Relaxed structures: Rb

One point defect at a time was put into pure Rb: Rb vacancy; O interstitial; H interstitial. The perfect cell has 32 atoms. Its lattice was held, and the atoms relaxed.

A neutral Rb vacancy in Rb (Im-3m), 32-atom cell, relaxed in PBEsol (VASP):
{"group": "Fm-3m", "cell": {"a": 22.261}, "sites": [["Rb", "4b", 0, 0, 0.5], ["Rb", "8c", 0.25, 0.25, 0.25], ["Rb", "24d", 0, 0.25, 0.25], ["Rb", "24e", 0, 0, 0.2556], ["Rb", "32f", 0.1209, 0.1209, 0.1209], ["Rb", "32f", 0.1261, 0.1261, 0.3739]]}

A neutral O interstitial in Rb (Im-3m), 32-atom cell, relaxed in PBEsol (VASP):
33
Lattice="-11.1306 0 11.1306 -11.1306 11.1306 0 0 -11.1306 -11.1306" pbc="T T T"
Rb -2.873 -8.287 -8.296
Rb -8.299 -2.865 -8.296
Rb -11.114 0.035 -5.638
Rb -11.144 -5.557 -5.486
Rb -16.678 -0.011 -5.466
Rb -5.595 -0.017 -5.448
Rb -11.145 5.523 -5.425
Rb -5.617 -5.619 -5.23
Rb -9.122 -9.109 -2.692
Rb -13.784 -2.666 -2.725
Rb -8.488 -2.693 -2.725
Rb -1.974 -1.961 -2.665
Rb -13.828 2.645 -2.694
Rb -8.442 2.671 -2.693
Rb -5.553 -5.535 -0.189
Rb -5.614 -0.03 0.049
Rb -11.142 5.524 0.039
Rb -11.141 -5.526 0.075
Rb -22.236 0.042 0.053
Rb -16.664 -0.033 0.071
Rb -11.133 -0.021 0.216
Rb -19.38 2.876 2.839
Rb -13.955 8.303 2.827
Rb -13.976 -2.859 2.936
Rb -8.298 -2.857 2.918
Rb -13.982 2.827 2.873
Rb -8.293 2.828 2.86
Rb -11.127 0.026 5.714
Rb -16.662 5.559 5.909
O -11.118 0.03 8.449
Rb -20.259 9.158 8.445
Rb -13.121 2.019 8.45
Rb -16.684 5.579 10.944

A neutral H interstitial in Rb (Im-3m), 32-atom cell, relaxed in PBEsol (VASP):
{"group": "I-42m", "cell": {"a": 15.741, "c": 22.261}, "sites": [["H", "2b", 0, 0, 0.5], ["Rb", "8i", 0.1099, 0.1099, 0.5597], ["Rb", "8i", 0.1239, 0.1239, 0.0633], ["Rb", "8i", 0.1247, 0.1247, 0.8124], ["Rb", "8i", 0.1297, 0.1297, 0.3066], ["Rb", "16j", 0.12, 0.3717, 0.6846], ["Rb", "16j", 0.1266, 0.3725, 0.9391]]}
